Tetragonal Y3Zn from first principles

The starting structure is a calculated one from the Alexandria database (agm003296280).

Structure relaxed by r2SCAN in our DFT code. Relaxed separately: PBEsol (our DFT code).

Computing times, on virtual CPUs of a shared AMD EPYC server
Method | k-points | One run
r2SCAN (our DFT code) | 10×10×4 | 29 s on 1 CPU
PBEsol (our DFT code) | 10×10×4 | 18 s on 1 CPU
rMS-RPBEl (VASP) | 10×10×4 | not given
MS2 (GPAW) | 10×10×4 | not given
HSE06 (our DFT code) | 8×8×3 | 32 s on 2 CPUs
One run is the wall time to compute the 4-atom cell from scratch, at fixed geometry with those k-points, plus any analysis of its bands, orbitals and charges, which differs between methods.

The plasma energy is the unscreened one, from the bands' slopes on the Fermi surface, which was sampled on a fine grid of its own, and not on the k-mesh. It is not the plasmon's energy, which is shifted by transitions between bands. Among metals that have been measured, Drude fits to optical data mostly come within 10% of such values for simple and noble metals. They are up to about 40% lower for transition metals and their compounds, and lower still for strongly correlated ones. The mean over directions is a root mean square. The resistivity is only the part that phonons cause in a perfect, ordered crystal, by the Boltzmann equation with harmonic phonons and no thermal expansion. In tests, half of 74 compounds measured 1.1 to 2 times r2SCAN's value, or 1.2 to 2.1 times PBEsol's, in part from their defects. A quarter measured more, carbides often several times as much, and a few about a third less than was computed. With a mean free path under about 3 nm a real metal's resistivity begins to saturate. That is left out, and may be why PBEsol puts titanium's and vanadium's about 25% high. Vanadium's is 60% high in r2SCAN, which makes its coupling too strong. The mean over directions is the inverse of the mean conductivity, and is near a polycrystal's value.

Tetragonal, P4/mmm (No. 123), with a = 3.578 Å, c = 8.827 Å
Zn 1b (0, 0, 1/2)
Y 1a (0, 0, 0), 2h (1/2, 1/2, 0.302)

At 0 K, r2SCAN finds no imaginary vibration in a supercell of 128 atoms.

Formation energy (eV/atom): r2SCAN gives −0.180, PBEsol gives −0.165
Volume per atom (Å³): r2SCAN gives 28.25, PBEsol gives 26.47
Resistivity from phonons at 300 K (mean over directions), in μΩ cm: r2SCAN gives 94.9, PBEsol gives 59.8
Drude plasma energy (mean over directions), in eV: r2SCAN gives 2.71, PBEsol gives 3.11

It has no band gap in r2SCAN, and the states at the Fermi level are mainly Y d. It has none in HSE06 either.